Relaxed structures: SnSe

One point defect at a time was put into SnSe: Sn vacancy; Sn interstitial. The perfect cell has 32 atoms. Its lattice was held, and the atoms relaxed.

A neutral Sn vacancy in SnSe (Fm-3m), 32-atom cell, relaxed in PBEsol (GPAW):
{"group": "Im-3m", "cell": {"a": 11.884}, "sites": [["Se", "8c", 0.25, 0.25, 0.25], ["Se", "12d", 0, 0.25, 0.5], ["Se", "12e", 0, 0, 0.2517], ["Sn", "6b", 0, 0, 0.5], ["Sn", "24h", 0, 0.2462, 0.2462]]}

A neutral Sn vacancy in SnSe (Fm-3m), 32-atom cell, relaxed in RPBE (VASP):
{"group": "Im-3m", "cell": {"a": 12.239}, "sites": [["Se", "8c", 0.25, 0.25, 0.25], ["Se", "12d", 0, 0.25, 0.5], ["Se", "12e", 0, 0, 0.2546], ["Sn", "6b", 0, 0, 0.5], ["Sn", "24h", 0, 0.2458, 0.2458]]}

A neutral Sn interstitial in SnSe (Fm-3m), 32-atom cell, relaxed in PBEsol (GPAW):
{"group": "I-43m", "cell": {"a": 11.884}, "sites": [["Se", "8c", 0.1416, 0.1416, 0.8584], ["Se", "24g", 0.1224, 0.1224, 0.3724], ["Sn", "2a", 0, 0, 0], ["Sn", "8c", 0.1418, 0.1418, 0.1418], ["Sn", "24g", 0.1238, 0.374, 0.374]]}

A neutral Sn interstitial in SnSe (Fm-3m), 32-atom cell, relaxed in RPBE (VASP):
{"group": "I-43m", "cell": {"a": 12.239}, "sites": [["Se", "8c", 0.1415, 0.1415, 0.8585], ["Se", "24g", 0.123, 0.123, 0.3708], ["Sn", "2a", 0, 0, 0], ["Sn", "8c", 0.1432, 0.1432, 0.1432], ["Sn", "24g", 0.1255, 0.1255, 0.6258]]}
